Relaxed structures: Hg2TeS

In Hg2TeS at 1 GPa, every Hg atom was replaced by Ga or Pb. Each began in the structure of Hg2TeS, and the atoms and the lattice relaxed at 1 GPa within its symmetry.

Hg2TeS (P4/mmm), at 1 GPa, relaxed in WC (SIESTA):
{"group": "P4/mmm", "cell": {"a": 4.083, "c": 5.753}, "sites": [["Hg", "1a", 0, 0, 0], ["Hg", "1d", 0.5, 0.5, 0.5], ["S", "1c", 0.5, 0.5, 0], ["Te", "1b", 0, 0, 0.5]]}

Ga2TeS (P4/mmm), at 1 GPa, relaxed in WC (SIESTA):
{"group": "P4/mmm", "cell": {"a": 3.934, "c": 5.54}, "sites": [["Ga", "1a", 0, 0, 0], ["Ga", "1d", 0.5, 0.5, 0.5], ["S", "1c", 0.5, 0.5, 0], ["Te", "1b", 0, 0, 0.5]]}

Pb2TeS (P4/mmm), at 1 GPa, relaxed in WC (SIESTA):
{"group": "P4/mmm", "cell": {"a": 4.383, "c": 6.201}, "sites": [["Pb", "1a", 0, 0, 0], ["Pb", "1d", 0.5, 0.5, 0.5], ["S", "1c", 0.5, 0.5, 0], ["Te", "1b", 0, 0, 0.5]]}
